Pb3SnC2 (P-3m1)

Pb3SnC2 was built from SiSn (P-6m2; itself made from Si by substitution) by replacing 66.7% of the Sn by C in an ordered pattern, then replacing Si by Pb.

r2SCAN: meta-GGA DFT (VASP), gave the structure
PBEsol: plane-wave DFT (ABINIT), relaxed for itself
PET-OMat-S: machine-learned potential, relaxed for itself

Computing times, on virtual CPUs of a shared Intel Xeon server
Method | k-points | One run
r2SCAN (VASP) | 5×6×6 | not given
r2SCAN (GPAW) | 5×6×6 | 14 min on 8 CPUs
PBEsol (ABINIT) | 5×6×6 | not given
rSCAN (GPAW) | 5×6×6 | 16 min on 8 CPUs
PET-OMat-S | n/a | under 1 s on 1 CPU
One run is the wall time to compute the 12-atom cell from scratch, at fixed geometry with those k-points, plus any analysis of its bands, orbitals and charges, which differs between methods.

An atom moved by 1.0 Å as the cell relaxed, so its bonds may not be those that it was built with. A machine-learned potential finds that this structure, once disturbed, distorts and gains at least 39 meV per atom. The formation energy's elemental references include diamond-cubic C. The density of states is a broadened average over interpolated bands, and can be 20% or more from the value at the Fermi level itself.

data_Pb3SnC2
_symmetry_space_group_name_H-M 'P-3m1'
_symmetry_Int_Tables_number 164
_cell_length_a 6.903
_cell_length_b 6.903
_cell_length_c 7.335
_cell_angle_alpha 90
_cell_angle_beta 90
_cell_angle_gamma 120
loop_
_atom_site_label
_atom_site_fract_x
_atom_site_fract_y
_atom_site_fract_z
Pb1 0.1704 0.3408 0.2857
C1 0 0 0.0879
C2 0.3333 0.6667 0.0966
Sn1 0.6667 0.3333 0.1909

Method | Formation energy (eV/atom) | Volume per atom (Å³) | Bulk modulus (GPa) | Density of states within 0.4 eV of E_F (states/eV per atom)
r2SCAN | 0.875 | 25.22 | n/a | 0.39
PBEsol | 0.937 | 24.11 | n/a | 0.40
PET-OMat-S | 0.864 | 25.33 | 35 | n/a

It has no band gap in r2SCAN, and the states at the Fermi level are mainly Pb p and C p.

At 0 K, PET-OMat-S finds it unstable, with imaginary vibration at the zone centre (down to 26i cm⁻¹). In r2SCAN it is unstable against its elements.